Relaxed structures: Nb4AlC3

Hydrostatic pressure was applied to Nb4AlC3. The atoms and the lattice relaxed at each pressure.

Nb4AlC3 (P63/mmc), relaxed in revTPSS (VASP):
{"group": "P6_3/mmc", "cell": {"a": 3.131, "c": 24.212}, "sites": [["Al", "2c", "1/3", "2/3", 0.25], ["C", "2a", 0, 0, 0], ["C", "4f", "1/3", "2/3", 0.6083], ["Nb", "4e", 0, 0, 0.157], ["Nb", "4f", "1/3", "2/3", 0.0552]]}

Nb4AlC3 (P63/mmc), at 2 GPa, relaxed in PBEsol (VASP):
{"group": "P6_3/mmc", "cell": {"a": 3.112, "c": 24.042}, "sites": [["Al", "2c", "1/3", "2/3", 0.25], ["C", "2a", 0, 0, 0], ["C", "4f", "1/3", "2/3", 0.6085], ["Nb", "4e", 0, 0, 0.1572], ["Nb", "4f", "1/3", "2/3", 0.0551]]}

Nb4AlC3 (P63/mmc), at 2 GPa, relaxed in PBE (SIESTA):
{"group": "P6_3/mmc", "cell": {"a": 3.143, "c": 24.258}, "sites": [["Al", "2c", "1/3", "2/3", 0.25], ["C", "2a", 0, 0, 0], ["C", "4f", "1/3", "2/3", 0.6085], ["Nb", "4e", 0, 0, 0.1572], ["Nb", "4f", "1/3", "2/3", 0.0551]]}

Nb4AlC3 (P63/mmc), at 4 GPa, relaxed in PBEsol (VASP):
{"group": "P6_3/mmc", "cell": {"a": 3.104, "c": 23.962}, "sites": [["Al", "2c", "1/3", "2/3", 0.25], ["C", "2a", 0, 0, 0], ["C", "4f", "1/3", "2/3", 0.6086], ["Nb", "4e", 0, 0, 0.1575], ["Nb", "4f", "1/3", "2/3", 0.0552]]}

Nb4AlC3 (P63/mmc), at 4 GPa, relaxed in PBE (SIESTA):
{"group": "P6_3/mmc", "cell": {"a": 3.134, "c": 24.176}, "sites": [["Al", "2c", "1/3", "2/3", 0.25], ["C", "2a", 0, 0, 0], ["C", "4f", "1/3", "2/3", 0.6086], ["Nb", "4e", 0, 0, 0.1575], ["Nb", "4f", "1/3", "2/3", 0.0552]]}

Nb4AlC3 (P63/mmc), at 8 GPa, relaxed in PBEsol (VASP):
{"group": "P6_3/mmc", "cell": {"a": 3.09, "c": 23.813}, "sites": [["Al", "2c", "1/3", "2/3", 0.25], ["C", "2a", 0, 0, 0], ["C", "4f", "1/3", "2/3", 0.6089], ["Nb", "4e", 0, 0, 0.158], ["Nb", "4f", "1/3", "2/3", 0.0554]]}

Nb4AlC3 (P63/mmc), at 8 GPa, relaxed in revTPSS (VASP):
{"group": "P6_3/mmc", "cell": {"a": 3.1, "c": 23.897}, "sites": [["Al", "2c", "1/3", "2/3", 0.25], ["C", "2a", 0, 0, 0], ["C", "4f", "1/3", "2/3", 0.6089], ["Nb", "4e", 0, 0, 0.1582], ["Nb", "4f", "1/3", "2/3", 0.0555]]}

Nb4AlC3 (P63/mmc), at 8 GPa, relaxed in PBE (SIESTA):
{"group": "P6_3/mmc", "cell": {"a": 3.119, "c": 24.014}, "sites": [["Al", "2c", "1/3", "2/3", 0.25], ["C", "2a", 0, 0, 0], ["C", "4f", "1/3", "2/3", 0.609], ["Nb", "4e", 0, 0, 0.1581], ["Nb", "4f", "1/3", "2/3", 0.0554]]}
